Relaxed structures: MoSSe

In MoSSe, one Mo atom in 8 (next to 6 Se) was replaced by Fe, Ta or Bi. All runs used one cell of 24 atoms, in which the atoms and the lattice relaxed.

Fe substituting for Mo (next to 6 Se) in MoSSe (P-6m2), 1 in 8, spin-polarized, relaxed in rev-vdW-DF2 (VASP):
{"group": "P-6m2", "cell": {"a": 6.454, "c": 12.628}, "sites": [["Fe", "1a", 0, 0, 0], ["Mo", "1d", "1/3", "2/3", 0.5], ["Mo", "3j", 0.0043, 0.5022, 0], ["Mo", "3k", 0.3334, 0.1667, 0.5], ["S", "2g", 0, 0, 0.3774], ["S", "6n", 0.5001, 0.0003, 0.3771], ["Se", "2h", "1/3", "2/3", 0.1364], ["Se", "6n", 0.3242, 0.1621, 0.1309]]}

Ta substituting for Mo (next to 6 Se) in MoSSe (P-6m2), 1 in 8, relaxed in rev-vdW-DF2 (VASP):
{"group": "P-6m2", "cell": {"a": 6.503, "c": 12.609}, "sites": [["Mo", "1d", "1/3", "2/3", 0.5], ["Mo", "3j", 0.0016, 0.5008, 0], ["Mo", "3k", 0.3333, 0.1667, 0.5], ["S", "2g", 0, 0, 0.3777], ["S", "6n", 0.5, 0, 0.3778], ["Se", "2h", "1/3", "2/3", 0.135], ["Se", "6n", 0.337, 0.1685, 0.136], ["Ta", "1a", 0, 0, 0]]}

Bi substituting for Mo (next to 6 Se) in MoSSe (P-6m2), 1 in 8, relaxed in rev-vdW-DF2 (VASP):
{"group": "P-6m2", "cell": {"a": 6.564, "c": 12.842}, "sites": [["Bi", "1a", 0, 0, 0], ["Mo", "1d", "1/3", "2/3", 0.5], ["Mo", "3j", 0.5028, 0.0056, 0], ["Mo", "3k", 0.3333, 0.1667, 0.5], ["S", "2g", 0, 0, 0.3805], ["S", "6n", 0.0007, 0.5004, 0.3806], ["Se", "2h", "1/3", "2/3", 0.1281], ["Se", "6n", 0.3696, 0.1848, 0.1448]]}
